Crystal record: MgCuGe2N4 (Pc)

This crystal was modelled from MgZnGe2N4 (Pc; itself made from ZnGeN2 by substitution) by replacing Zn by Cu.

Method
VASP relaxed the cell in PBE, with PBE PAW potentials (N, Mg, Cu, Ge_d), a 520 eV cutoff, Gaussian smearing of 0.1 eV. A copy was also relaxed with the machine-learned potential MACE-MPA-0.

Computing times, on virtual CPUs of a shared server
Method | k-points | One run
PBE (VASP) | 8×6×5 | 4 min on 16 CPUs
MACE-MPA-0 | n/a | under 1 s on 1 CPU
One run is the wall time to compute the 16-atom cell from scratch, at fixed geometry with those k-points, plus any analysis of its bands, orbitals and charges, which differs between methods.

The density of states is a broadened average over interpolated bands, and can be 20% or more from the value at the Fermi level itself. The orbitals' densities at the program's own Fermi level add up to more than the PBE density of states. Two such values in three are over 10% too low, and some by half. Bulk MgCuGe2N4 was computed with parallel spins. At its relaxed geometry under PBE, one antiparallel start ends within 15 meV per magnetic atom, so the true order is left open.

Structure
Monoclinic, Pc (No. 7), with a = 5.182 Å, b = 5.461 Å, c = 8.450 Å, β = 127.8°
N 2a (0.465, 0.157, 0.856), 2a (0.241, 0.345, 0.143), 2a (0.032, 0.183, 0.393), 2a (0.744, 0.692, 0.107)
Mg 2a (0.631, 0.329, 0.125)
Cu 2a (0.886, 0.181, 0.877)
Ge 2a (0.124, 0.678, 0.124), 2a (0.374, 0.171, 0.374)

Properties
Property | PBE | MACE-MPA-0
Formation energy (eV/atom) | −0.130 | −0.191
Spin moment per atom (μB) | 0.12 | n/a
Volume per atom (Å³) | 11.82 | 11.85
Bulk modulus (GPa) | n/a | 126
Density of states within 0.4 eV of E_F (states/eV per atom) | 0.41 | n/a

It has no band gap in PBE, and the states at the Fermi level are mainly Cu d and N p. In GPAW, PBE gives a formation energy of −0.089 eV/atom.

Stability
At 0 K, MACE-MPA-0 finds no imaginary vibration in a supercell of 64 atoms.